Relaxed structures: AgHF2

Films of AgHF2 with (10-10) faces were cut to different thicknesses. Each has the bulk's composition, and bare surfaces. The in-plane lattice was held at the bulk's, and all atoms relaxed.

The (10-10) surface of AgHF2 (R-3m), 5.6 Å film, relaxed in PBE:
20
Lattice="3.847 0 0 0 14.0381 0 0 0 17.4419" pbc="T T F"
F 1.923 10.163 6.603
H 1.923 11.628 6.628
F 1.923 12.605 6.712
Ag 0 8.958 6.966
H 0 2.19 7.442
F 0 3.554 7.38
F 0 1.186 7.561
F 1.923 7.529 7.694
Ag 1.923 4.191 8.342
Ag 1.923 0 8.721
H 1.923 7.019 8.721
Ag 1.923 9.847 9.1
F 1.923 6.509 9.748
F 0 12.853 9.881
H 0 11.848 10
F 0 10.485 10.062
Ag 0 5.081 10.476
F 1.923 1.433 10.73
H 1.923 2.41 10.814
F 1.923 3.876 10.839

The (10-10) surface of AgHF2 (R-3m), 6.7 Å film, relaxed in PBE:
24
Lattice="3.847 0 0 0 14.0381 0 0 0 18.5524" pbc="T T F"
F 1.923 12.149 5.627
H 1.923 11.147 5.918
F 1.923 9.935 6.361
F 0 3.389 7.357
Ag 0 9.264 7.388
Ag 1.923 13.532 7.429
H 0 2.205 7.507
F 0 1.122 7.717
Ag 1.923 4.314 8.284
F 1.923 8.205 8.738
F 0 12.625 8.853
H 1.923 7.248 9.16
H 0 11.47 9.393
F 1.923 6.092 9.7
F 0 10.512 9.814
Ag 0 0.366 10.269
F 1.923 3.557 10.835
H 1.923 2.474 11.045
Ag 0 5.186 11.124
F 1.923 1.291 11.195
Ag 1.923 9.454 11.164
F 0 8.783 12.192
H 0 7.571 12.635
F 0 6.568 12.926

The (10-10) surface of AgHF2 (R-3m), 6.7 Å film, relaxed in r2SCAN:
24
Lattice="3.7113 0 0 0 14.0579 0 0 0 18.5524" pbc="T T F"
F 1.856 12.372 5.641
H 1.856 11.393 5.936
F 1.856 10.205 6.449
H 0 2.224 7.544
F 0 3.366 7.468
Ag 0 9.479 7.483
Ag 1.856 13.539 7.571
F 0 1.113 7.7
Ag 1.856 4.292 8.49
F 1.856 8.242 8.635
F 0 12.539 8.845
H 1.856 7.321 9.097
H 0 11.423 9.455
F 1.856 6.205 9.707
F 0 10.502 9.917
Ag 0 0.394 10.063
F 1.856 3.573 10.852
H 1.856 2.462 11.008
Ag 0 5.205 10.981
F 1.856 1.32 11.085
Ag 1.856 9.265 11.07
F 0 8.538 12.103
H 0 7.351 12.617
F 0 6.372 12.911

The (10-10) surface of AgHF2 (R-3m), 7.8 Å film, relaxed in PBE:
28
Lattice="3.847 0 0 0 14.0381 0 0 0 19.6629" pbc="T T F"
F 0 3.292 6.581
F 1.923 10.571 6.613
H 1.923 11.9 6.565
F 1.923 12.927 6.573
Ag 1.923 4.361 7.009
H 0 2.326 7.536
Ag 0 9.747 7.47
F 0 1.725 8.357
F 1.923 8.177 8.62
Ag 1.923 13.971 8.649
H 1.923 7.179 8.734
F 1.923 5.793 8.862
Ag 0 4.679 9.831
H 0 11.698 9.831
F 0 12.846 9.794
F 0 10.551 9.869
F 1.923 3.566 10.801
H 1.923 2.18 10.929
F 1.923 1.182 11.043
Ag 1.923 9.426 11.014
F 0 7.634 11.306
H 0 7.033 12.127
Ag 0 13.65 12.193
Ag 1.923 4.998 12.654
F 1.923 12.826 13.049
F 0 6.067 13.082
F 1.923 10.47 13.09
H 1.923 11.497 13.098

The (10-10) surface of AgHF2 (R-3m), 7.8 Å film, relaxed in r2SCAN:
28
Lattice="3.7113 0 0 0 14.0579 0 0 0 19.6629" pbc="T T F"
H 1.856 11.911 6.532
F 1.856 12.931 6.53
F 1.856 10.608 6.62
F 0 3.282 6.86
Ag 1.856 4.302 7.551
Ag 0 9.826 7.603
H 0 2.274 7.74
F 0 1.642 8.525
Ag 1.856 13.931 8.57
F 1.856 8.336 8.734
H 1.856 7.372 8.925
F 1.856 5.978 9.145
F 0 12.846 9.737
Ag 0 4.686 9.831
H 0 11.715 9.831
F 0 10.584 9.926
F 1.856 3.394 10.518
H 1.856 2 10.738
F 1.856 1.036 10.929
F 0 7.73 11.138
Ag 1.856 9.499 11.093
H 0 7.098 11.923
Ag 1.856 5.07 12.112
Ag 0 13.604 12.059
F 0 6.09 12.803
F 1.856 12.822 13.043
F 1.856 10.499 13.133
H 1.856 11.518 13.131

The (10-10) surface of AgHF2 (R-3m), 8.9 Å film, relaxed in PBE:
32
Lattice="3.847 0 0 0 14.0381 0 0 0 20.7734" pbc="T T F"
F 1.923 12.919 6.55
F 0 3.319 6.615
H 1.923 11.896 6.614
F 1.923 10.58 6.78
Ag 1.923 4.295 7.321
H 0 2.278 7.433
Ag 0 9.749 7.611
F 0 1.582 8.192
Ag 1.923 13.984 8.586
F 1.923 8.277 8.66
H 1.923 7.239 8.757
F 1.923 5.963 8.918
Ag 0 4.609 9.791
F 0 12.875 9.972
H 0 11.826 10.086
F 0 10.559 10.189
F 1.923 3.479 10.585
H 1.923 2.212 10.687
F 1.923 1.163 10.802
Ag 1.923 9.429 10.983
F 0 8.075 11.855
H 0 6.799 12.016
F 0 5.761 12.113
Ag 0 0.054 12.187
F 1.923 12.456 12.581
Ag 1.923 4.289 13.162
H 1.923 11.76 13.341
Ag 0 9.744 13.453
F 0 3.459 13.994
F 0 1.119 14.223
H 0 2.142 14.159
F 1.923 10.72 14.158

The (10-10) surface of AgHF2 (R-3m), 8.9 Å film, relaxed in r2SCAN:
32
Lattice="3.7113 0 0 0 14.0579 0 0 0 20.7734" pbc="T T F"
F 1.856 13.025 6.581
H 1.856 12.023 6.72
F 0 3.235 6.786
F 1.856 10.744 7.026
H 0 2.265 7.634
Ag 1.856 4.191 7.623
Ag 0 9.861 7.89
F 0 1.621 8.435
Ag 1.856 14.004 8.613
F 1.856 8.312 8.706
H 1.856 7.276 8.83
F 1.856 6.042 9.029
Ag 0 4.674 9.821
F 0 12.926 9.979
H 0 11.916 10.17
F 1.856 3.415 10.42
F 0 10.643 10.354
H 1.856 2.142 10.604
F 1.856 1.132 10.794
Ag 1.856 9.384 10.952
F 0 8.016 11.744
H 0 6.782 11.943
F 0 5.746 12.068
Ag 0 0.054 12.16
F 1.856 12.437 12.338
Ag 1.856 4.197 12.884
H 1.856 11.793 13.14
Ag 0 9.867 13.151
F 0 3.314 13.747
F 1.856 10.823 13.987
H 0 2.035 14.053
F 0 1.033 14.192
